Relaxed structures: MoO3

Biaxial strain was applied to MoO3 in the (001) plane. Positive strain is tensile. The atoms and the rest of the lattice relaxed, so that the only stress is the imposed one.

MoO3 (P21/c), -2% biaxial strain in the (001) plane, relaxed in PBEsol:
{"group": "P2_1/c", "cell": {"a": 7.112, "b": 7.495, "c": 10.568, "beta": 131.71}, "sites": [["Mo", "4e", 0.0402, 0.5377, 0.7899], ["Mo", "4e", 0.4583, 0.0342, 0.2085], ["O", "4e", 0.049, 0.7369, 0.2487], ["O", "4e", 0.2045, 0.0055, 0.9951], ["O", "4e", 0.2149, 0.5336, 0.0056], ["O", "4e", 0.2838, 0.0472, 0.286], ["O", "4e", 0.2858, 0.0468, 0.7843], ["O", "4e", 0.4786, 0.7366, 0.7746]]}

MoO3 (P21/c), -2% biaxial strain in the (001) plane, relaxed in r2SCAN:
{"group": "P2_1/c", "cell": {"a": 7.05, "b": 7.517, "c": 10.392, "beta": 131.03}, "sites": [["Mo", "4e", 0.0394, 0.5456, 0.79], ["Mo", "4e", 0.4535, 0.0354, 0.2055], ["O", "4e", 0.0326, 0.7372, 0.2279], ["O", "4e", 0.1993, 0.5161, 0.4975], ["O", "4e", 0.2062, 0.5619, 0.0051], ["O", "4e", 0.2902, 0.0456, 0.7893], ["O", "4e", 0.2919, 0.0465, 0.2953], ["O", "4e", 0.4907, 0.2367, 0.7]]}

MoO3 (P21/c), -1% biaxial strain in the (001) plane, relaxed in PBEsol:
{"group": "P2_1/c", "cell": {"a": 7.185, "b": 7.571, "c": 10.629, "beta": 132.19}, "sites": [["Mo", "4e", 0.0391, 0.5377, 0.7883], ["Mo", "4e", 0.4612, 0.0355, 0.2106], ["O", "4e", 0.0445, 0.7376, 0.2515], ["O", "4e", 0.2098, 0.0097, 0.9954], ["O", "4e", 0.2194, 0.528, 0.005], ["O", "4e", 0.28, 0.0403, 0.2818], ["O", "4e", 0.282, 0.0401, 0.7806], ["O", "4e", 0.4783, 0.7374, 0.7687]]}

MoO3 (P21/c), -1% biaxial strain in the (001) plane, relaxed in r2SCAN:
{"group": "P2_1/c", "cell": {"a": 7.121, "b": 7.594, "c": 10.459, "beta": 131.57}, "sites": [["Mo", "4e", 0.0378, 0.5452, 0.7881], ["Mo", "4e", 0.4558, 0.0362, 0.2074], ["O", "4e", 0.0274, 0.7382, 0.2291], ["O", "4e", 0.2031, 0.5139, 0.4975], ["O", "4e", 0.21, 0.5573, 0.0045], ["O", "4e", 0.2872, 0.0399, 0.7863], ["O", "4e", 0.2889, 0.0408, 0.2917], ["O", "4e", 0.4904, 0.2379, 0.7041]]}

MoO3 (P21/c), +1% biaxial strain in the (001) plane, relaxed in PBEsol:
{"group": "P2_1/c", "cell": {"a": 7.33, "b": 7.724, "c": 10.739, "beta": 133.0}, "sites": [["Mo", "4e", 0.0383, 0.5376, 0.7852], ["Mo", "4e", 0.4674, 0.037, 0.2144], ["O", "4e", 0.0263, 0.7393, 0.2545], ["O", "4e", 0.225, 0.0149, 0.996], ["O", "4e", 0.2329, 0.5196, 0.004], ["O", "4e", 0.2692, 0.02, 0.2695], ["O", "4e", 0.2696, 0.02, 0.7693], ["O", "4e", 0.4877, 0.7394, 0.7591]]}

MoO3 (P21/c), +1% biaxial strain in the (001) plane, relaxed in r2SCAN:
{"group": "P2_1/c", "cell": {"a": 7.265, "b": 7.747, "c": 10.602, "beta": 132.59}, "sites": [["Mo", "4e", 0.0383, 0.5432, 0.785], ["Mo", "4e", 0.463, 0.0365, 0.2107], ["O", "4e", 0.015, 0.7403, 0.2338], ["O", "4e", 0.211, 0.5083, 0.4974], ["O", "4e", 0.2171, 0.5453, 0.0033], ["O", "4e", 0.2815, 0.0249, 0.7813], ["O", "4e", 0.2841, 0.0251, 0.2849], ["O", "4e", 0.4882, 0.2408, 0.7146]]}

MoO3 (P21/c), +2% biaxial strain in the (001) plane, relaxed in PBEsol:
{"group": "P2_1/c", "cell": {"a": 7.402, "b": 7.801, "c": 10.744, "beta": 133.54}, "sites": [["Mo", "4e", 0.0414, 0.5369, 0.7829], ["Mo", "4e", 0.4755, 0.0369, 0.2171], ["O", "4e", 0.0112, 0.7415, 0.2553], ["O", "4e", 0.2272, 0.0143, 0.9962], ["O", "4e", 0.2348, 0.5146, 0.0038], ["O", "4e", 0.2677, 0.004, 0.7689], ["O", "4e", 0.2701, 0.004, 0.2689], ["O", "4e", 0.4997, 0.7414, 0.7556]]}

MoO3 (P21/c), +2% biaxial strain in the (001) plane, other dimensions held, relaxed in PBEsol:
{"group": "P2_1/c", "cell": {"a": 7.402, "b": 7.801, "c": 10.797, "beta": 133.23}, "sites": [["Mo", "4e", 0.0395, 0.5376, 0.7837], ["Mo", "4e", 0.4722, 0.0377, 0.2164], ["O", "4e", 0.0062, 0.7409, 0.2558], ["O", "4e", 0.2431, 0.0169, 0.9969], ["O", "4e", 0.2492, 0.5158, 0.0031], ["O", "4e", 0.2538, 0.5007, 0.2545], ["O", "4e", 0.2551, 0.5006, 0.7545], ["O", "4e", 0.4956, 0.2408, 0.7452]]}
